GaAl2As2Bi (I-4m2)

This crystal was modelled from GaAl2As2Sb (I-4m2; itself made from AlAs by substitution) by replacing Sb by Bi.

We optimised the atoms and lattice with plane-wave r2SCAN in VASP, keeping the symmetry. We then ran the hybrid HSE06 (VASP) on the result.

Computing times, on virtual CPUs of a shared Intel Xeon server
Method | k-points | One run
r2SCAN (VASP) | 7×7×7 | 2.5 min on 1 CPU
LAK (VASP) | 7×7×7 | 3.4 min on 1 CPU
HLE17 (VASP) | 7×7×7 | 2.9 min on 1 CPU
M06 (VASP) | 4×4×4 | 6.8 min on 4 CPUs
HSE06 (VASP) | 4×4×4 | 3.7 min on 4 CPUs
One run is the wall time to compute the 6-atom cell from scratch, at fixed geometry with those k-points, plus any analysis of its bands, orbitals and charges, which differs between methods.

Spin-orbit coupling is left out of the gap, though the crystal holds Bi. A mobility here is the drift mobility that phonons alone allow, with no impurities, defects or alloy disorder; a Hall mobility can be 0.6 to 2 times that. It is from the Boltzmann equation at the r2SCAN geometry, with bands fitted to a separate HSE06 run and spin–orbit coupling added. The phonons and couplings are PBEsol's, as the program for them takes no meta-GGA. The phonons are adjusted to match the speeds of sound and zone-centre vibrations of r2SCAN (VASP), and PBEsol's permittivity is lowered by a rule tuned to measured ones. In tests with r2SCAN the mobility was 0.7 to 1.2 times the highest measured one for the purest crystals (Si, Ge, GaAs and InP). Across 33 crystals this ratio was typically 1.3, as it was with PBEsol, and between 0.8 and 5 in four cases out of five. A change of under about 10% can be numerical.

The crystal is tetragonal (I-4m2). Its primitive cell in POSCAR format:
GaAl2As2Bi
1.0
0 -4.165 0
-4.165 0 0
2.0825 -2.0825 -8.871
Al Ga As Bi
2 1 2 1
Direct
0.655 0.345 0.69
0.345 0.655 0.31
0 0 0
0.078 0.422 0.8441
0.422 0.078 0.1559
0.75 0.75 0.5

Method | Band gap (eV) | Formation energy (eV/atom) | Volume per atom (Å³) | Electron mobility at 300 K (mean over directions), in cm²/(V s)
r2SCAN | 0.70 | −0.307 | 25.65 | 12867
HSE06 | 0.99 | n/a | n/a | n/a

In r2SCAN the gap is direct; the valence edge is mainly Bi p and As p; the conduction edge is mainly As s and Ga s. Local-orbital LDA in the program SIESTA disagrees on the band gap, giving 0.14 eV. PBEsol in the program Quantum ESPRESSO disagrees on the band gap, giving 0.21 eV.

At 0 K, r2SCAN finds no imaginary vibration at the zone centre.